Relaxed structures: TiO2

In TiO2, one O atom in 16 (site 1 of 2) was replaced by P, As or Se. All runs used one cell of 24 atoms, in which the atoms and the lattice relaxed.

TiO2 (Pnma), relaxed in r2SCAN+D3(BJ)-ATM:
{"group": "Pnma", "cell": {"a": 9.341, "b": 2.954, "c": 4.857}, "sites": [["O", "4c", 0.0231, 0.75, 0.2112], ["O", "4c", 0.2373, 0.75, 0.8906], ["Ti", "4c", 0.1356, 0.25, 0.0954]]}

P substituting for O (site 1 of 2) in TiO2 (Pnma), 1 in 16, spin-polarized, relaxed in r2SCAN:
24
Lattice="0.1103 2.9809 5.065 0.1103 -2.9809 5.065 9.5341 0 0.2212" pbc="T T T"
O 5.069 -0.731 1.709
P 2.172 0.745 2.19
Ti 6.191 0.745 2.174
O 7.104 -0.768 3.204
Ti 3.702 -0.753 3.273
O 4.686 0.745 3.787
O 9.179 0.745 3.965
O 9.322 -2.236 4.098
O 2.471 -0.728 4.714
Ti 8.28 -0.677 4.702
O 2.471 2.219 4.714
Ti 8.28 2.167 4.702
Ti 1.244 -2.236 5.106
O 7.346 0.745 5.721
O 7.375 -2.236 5.76
Ti 1.576 0.745 5.837
O 0.282 -0.653 5.859
O 0.282 2.144 5.859
O 5.179 -0.759 6.774
O 2.67 0.745 7.31
Ti 6.265 0.745 7.329
Ti 3.812 -0.738 8.338
O 7.214 -0.722 8.269
O 4.886 0.745 8.823

P substituting for O (site 1 of 2) in TiO2 (Pnma), 1 in 16, spin-polarized, relaxed in PBEsol:
24
Lattice="0.1329 2.9536 5.0503 0.1329 -2.9536 5.0503 9.5429 0 0.2628" pbc="T T T"
O 5.093 -0.729 1.728
P 2.158 0.738 2.186
Ti 6.214 0.738 2.224
O 7.119 -0.757 3.249
Ti 3.723 -0.747 3.233
O 4.691 0.738 3.79
O 9.221 0.738 3.988
O 9.355 -2.215 4.112
O 2.481 -0.72 4.7
Ti 8.321 -0.673 4.741
O 2.481 2.197 4.7
Ti 8.321 2.15 4.741
Ti 1.269 -2.215 5.08
O 7.421 -2.215 5.79
O 0.296 -0.649 5.848
Ti 1.594 0.738 5.803
O 7.392 0.738 5.759
O 0.296 2.126 5.848
O 5.226 -0.748 6.778
O 2.697 0.738 7.277
Ti 6.317 0.738 7.366
Ti 3.856 -0.73 8.283
O 7.252 -0.72 8.299
O 4.909 0.738 8.838

P substituting for O (site 1 of 2) in TiO2 (Pnma), 1 in 16, spin-polarized, relaxed in r2SCAN+D3(BJ)-ATM:
24
Lattice="0.1086 2.9747 5.0251 0.1086 -2.9747 5.0251 9.4429 0 0.2181" pbc="T T T"
O 4.984 -0.731 1.673
Ti 6.118 0.744 2.116
P 2.094 0.744 2.256
O 7.055 -0.763 3.117
Ti 3.67 -0.751 3.281
O 4.67 0.744 3.764
O 9.138 0.744 3.908
O 9.267 -2.231 4.041
Ti 8.211 -0.679 4.623
Ti 8.211 2.166 4.623
O 2.475 -0.726 4.75
O 2.475 2.214 4.75
Ti 1.244 -2.231 5.103
O 7.256 0.744 5.616
O 7.286 -2.231 5.652
O 0.253 -0.653 5.829
Ti 1.545 0.744 5.837
O 0.253 2.141 5.829
O 5.093 -0.757 6.698
Ti 6.191 0.744 7.224
O 2.626 0.744 7.319
O 7.163 -0.724 8.142
Ti 3.778 -0.736 8.306
O 4.866 0.744 8.766

As substituting for O (site 1 of 2) in TiO2 (Pnma), 1 in 16, spin-polarized, relaxed in r2SCAN:
24
Lattice="0.1368 2.98 5.0913 0.1368 -2.98 5.0913 9.5232 0 0.2778" pbc="T T T"
O 5.066 -0.733 1.759
Ti 6.192 0.745 2.214
As 2.002 0.745 2.33
O 7.114 -0.774 3.238
Ti 3.727 -0.761 3.319
O 4.701 0.745 3.82
O 9.162 0.745 3.971
O 9.347 -2.235 4.157
O 2.547 -0.743 4.826
Ti 8.294 -0.677 4.753
O 2.547 2.233 4.826
Ti 8.294 2.167 4.753
Ti 1.268 -2.235 5.128
O 7.391 -2.235 5.812
O 0.303 -0.622 5.826
O 7.361 0.745 5.771
O 0.303 2.112 5.826
Ti 1.65 0.745 5.893
O 5.203 -0.757 6.85
O 2.721 0.745 7.4
Ti 6.317 0.745 7.403
O 7.251 -0.716 8.33
Ti 3.864 -0.729 8.41
O 4.936 0.745 8.911

As substituting for O (site 1 of 2) in TiO2 (Pnma), 1 in 16, spin-polarized, relaxed in PBEsol:
24
Lattice="0.1503 2.95 5.0805 0.1503 -2.95 5.0805 9.5052 0 0.3028" pbc="T T T"
O 5.062 -0.729 1.767
Ti 6.198 0.737 2.243
As 1.974 0.737 2.329
Ti 3.735 -0.754 3.291
O 7.112 -0.758 3.258
O 4.702 0.737 3.825
O 9.195 0.737 3.989
O 9.352 -2.212 4.154
O 2.543 -0.726 4.818
Ti 8.303 -0.672 4.774
Ti 8.303 2.147 4.774
O 2.543 2.201 4.818
Ti 1.292 -2.212 5.087
O 7.401 -2.212 5.819
O 0.306 -0.626 5.828
O 7.37 0.737 5.788
O 0.306 2.101 5.828
Ti 1.64 0.737 5.877
O 5.212 -0.746 6.847
O 2.7 0.737 7.401
Ti 6.332 0.737 7.419
O 7.262 -0.717 8.339
Ti 3.885 -0.721 8.372
O 4.945 0.737 8.92

As substituting for O (site 1 of 2) in TiO2 (Pnma), 1 in 16, spin-polarized, relaxed in r2SCAN+D3(BJ)-ATM:
24
Lattice="0.1363 2.9743 5.0491 0.1363 -2.9743 5.0491 9.4195 0 0.2772" pbc="T T T"
O 4.975 -0.732 1.723
Ti 6.11 0.744 2.156
As 1.923 0.744 2.391
O 7.057 -0.768 3.151
Ti 3.684 -0.759 3.333
O 4.682 0.744 3.797
O 9.12 0.744 3.909
O 9.282 -2.231 4.097
Ti 8.211 -0.68 4.67
Ti 8.211 2.167 4.67
O 2.553 -0.74 4.866
O 2.553 2.227 4.866
Ti 1.266 -2.231 5.121
O 7.294 -2.231 5.701
O 7.263 0.744 5.662
O 0.279 -0.623 5.791
O 0.279 2.11 5.791
Ti 1.619 0.744 5.9
O 5.112 -0.756 6.772
Ti 6.229 0.744 7.294
O 2.677 0.744 7.416
O 7.194 -0.719 8.2
Ti 3.82 -0.728 8.382
O 4.913 0.744 8.846

Se substituting for O (site 1 of 2) in TiO2 (Pnma), 1 in 16, relaxed in r2SCAN:
24
Lattice="0.0942 2.9851 5.1709 0.0942 -2.9851 5.1709 9.5263 0 0.1799" pbc="T T T"
O 5.08 -0.735 1.745
Ti 6.179 0.746 2.239
Se 1.926 0.746 2.349
Ti 3.675 -0.766 3.205
O 7.051 -0.79 3.315
O 4.614 0.746 3.759
O 9.014 0.746 4.025
O 9.297 -2.239 4.207
O 2.527 -0.786 4.772
Ti 8.251 -0.681 4.842
Ti 8.251 2.174 4.842
O 2.527 2.278 4.772
Ti 1.294 -2.239 5.177
Ti 1.655 0.746 5.814
O 7.367 -2.239 5.936
O 0.326 -0.61 5.892
O 7.343 0.746 5.905
O 0.326 2.102 5.892
O 5.174 -0.757 6.916
O 2.699 0.746 7.328
Ti 6.294 0.746 7.517
Ti 3.769 -0.726 8.376
O 7.146 -0.703 8.486
O 4.791 0.746 8.952

Se substituting for O (site 1 of 2) in TiO2 (Pnma), 1 in 16, relaxed in PBEsol:
24
Lattice="0.1038 2.9663 5.1785 0.1038 -2.9663 5.1785 9.4873 0 0.1985" pbc="T T T"
O 5.066 -0.735 1.758
Se 1.901 0.742 2.347
Ti 6.163 0.742 2.281
Ti 3.662 -0.763 3.181
O 7.026 -0.777 3.352
O 4.598 0.742 3.756
O 9.002 0.742 4.059
O 9.266 -2.225 4.23
O 2.519 -0.774 4.765
O 2.519 2.257 4.765
Ti 8.229 -0.677 4.888
Ti 8.229 2.16 4.888
Ti 1.297 -2.225 5.171
Ti 1.666 0.742 5.804
O 0.334 -0.609 5.907
O 7.331 0.742 5.948
O 0.334 2.092 5.907
O 7.354 -2.225 5.974
O 5.17 -0.748 6.936
O 2.712 0.742 7.317
Ti 6.285 0.742 7.569
Ti 3.766 -0.72 8.359
O 7.13 -0.706 8.531
O 4.778 0.742 8.976

Se substituting for O (site 1 of 2) in TiO2 (Pnma), 1 in 16, relaxed in r2SCAN+D3(BJ)-ATM:
24
Lattice="0.0846 2.9783 5.1263 0.0846 -2.9783 5.1263 9.4895 0 0.1614" pbc="T T T"
O 5.029 -0.734 1.704
Ti 6.141 0.745 2.179
Se 1.916 0.745 2.357
Ti 3.664 -0.763 3.209
O 7.026 -0.785 3.232
O 4.619 0.745 3.742
O 8.99 0.745 3.952
O 9.269 -2.234 4.129
O 2.525 -0.78 4.772
Ti 8.213 -0.682 4.755
Ti 8.213 2.171 4.755
O 2.525 2.269 4.772
Ti 1.283 -2.234 5.144
O 7.315 -2.234 5.832
Ti 1.628 0.745 5.796
O 7.289 0.745 5.802
O 0.304 -0.614 5.854
O 0.304 2.103 5.854
O 5.113 -0.755 6.83
O 2.659 0.745 7.316
Ti 6.24 0.745 7.401
Ti 3.748 -0.726 8.336
O 7.111 -0.704 8.359
O 4.782 0.745 8.887
